Relaxed structures: ZrTiN2

One point defect at a time was put into ZrTiN2: Zr vacancy; Ti-on-Zr antisite; O interstitial. The perfect cell has 32 atoms. Its lattice was held, and the atoms relaxed.

A neutral Zr vacancy in ZrTiN2 (P4/mmm), 32-atom cell, relaxed in PBE (VASP):
{"group": "I4/mmm", "cell": {"a": 8.904, "c": 8.895}, "sites": [["N", "4d", 0, 0.5, 0.25], ["N", "4e", 0, 0, 0.2483], ["N", "8f", 0.25, 0.25, 0.25], ["N", "8i", 0, 0.2527, 0], ["N", "8j", 0, 0.2503, 0.5], ["Ti", "16n", 0, 0.2387, 0.2431], ["Zr", "2b", 0, 0, 0.5], ["Zr", "4c", 0, 0.5, 0], ["Zr", "8h", 0.2444, 0.2444, 0]]}

A neutral Ti-on-Zr antisite in ZrTiN2 (P4/mmm), 32-atom cell, relaxed in PBE (VASP):
{"group": "I4/mmm", "cell": {"a": 8.904, "c": 8.895}, "sites": [["N", "4d", 0, 0.5, 0.25], ["N", "4e", 0, 0, 0.2444], ["N", "8f", 0.25, 0.25, 0.25], ["N", "8i", 0, 0.2446, 0], ["N", "8j", 0, 0.25, 0.5], ["Ti", "2a", 0, 0, 0], ["Ti", "16n", 0, 0.2455, 0.2472], ["Zr", "2b", 0, 0, 0.5], ["Zr", "4c", 0, 0.5, 0], ["Zr", "8h", 0.2486, 0.2486, 0]]}

A neutral O interstitial in ZrTiN2 (P4/mmm), 32-atom cell, relaxed in PBE (VASP):
{"group": "Fmm2", "cell": {"a": 12.593, "b": 12.593, "c": 8.895}, "sites": [["N", "8c", 0, 0.123, 0.3855], ["N", "8c", 0, 0.1314, 0.8934], ["N", "8d", 0.119, 0, 0.1223], ["N", "8d", 0.1679, 0, 0.6148], ["N", "16e", 0.1239, 0.2487, 0.6269], ["N", "16e", 0.248, 0.1245, 0.8736], ["O", "4a", 0, 0, 0.6993], ["Ti", "8c", 0, 0.1215, 0.1334], ["Ti", "8c", 0, 0.1442, 0.6239], ["Ti", "16e", 0.2408, 0.1254, 0.1262], ["Zr", "8d", 0.1212, 0, 0.8631], ["Zr", "8d", 0.1274, 0, 0.3795], ["Zr", "16e", 0.125, 0.2493, 0.378]]}
